Crystal record: Ag2CoSnO4 (C2/m)

The starting structure is that of AgFeO2 (R-3m), with Fe replaced by equal parts of Co and Sn in one ordered arrangement.

Method
Our DFT code relaxed the cell in PBE, with our DFT code's soft PAW datasets, plane waves to 420 eV, Gaussian smearing of 0.1 eV. That geometry also served for PW91+U (VASP; U = 4 eV on Co d) and r2SCAN (VASP).

Computing times, on virtual CPUs of a shared Intel Xeon (Granite Rapids) server
Method | k-points | One run
PBE (our DFT code) | 12×7×12 | 1.9 min on 8 CPUs
PW91+U (VASP) | 12×7×12 | not given
r2SCAN (VASP) | 12×7×12 | not given
HSE03 (our DFT code) | 7×4×7 | 2.8 min on 16 CPUs
One run is the wall time to compute the 8-atom cell from scratch, at fixed geometry with those k-points, plus any analysis of its bands, orbitals and charges, which differs between methods.

The density of states is a broadened average over interpolated bands, and can be 20% or more from the value at the Fermi level itself. The orbitals' densities at the program's own Fermi level add up to more than the PBE density of states. Two such values in three are over 10% too low, and some by half. The spins were started parallel.

Properties
Property | PBE | PW91+U | r2SCAN
Band gap (eV) | 0.00 | 0.18 | 0.00
Formation energy (eV/atom) | −0.819 | n/a | n/a
Spin moment per atom (μB) | 0.38 | 0.37 | 0.38
Volume per atom (Å³) | 13.92 | n/a | n/a
Density of states within 0.4 eV of E_F (states/eV per atom) | 0.25 | n/a | 0.07

It has no band gap in PBE, and the states at the Fermi level are mainly Co d. Local-orbital LDA in the program SIESTA disagrees on the density of states within 0.4 eV of E_F, giving 0.52 states/eV per atom.

Stability
In PBE an antiparallel order lies 19 meV per Co atom lower.

Structure
The crystal is monoclinic, C2/m (No. 12), with a = 12.792 Å, b = 3.182 Å, c = 5.537 Å, β = 99.0°. Its sites are O 4i (0.0784, 0, 0.198), 4i (0.4135, 0, 0.309); Co 2b (0, 1/2, 0); Ag 4i (0.2450, 0, 0.252); Sn 2c (0, 0, 1/2).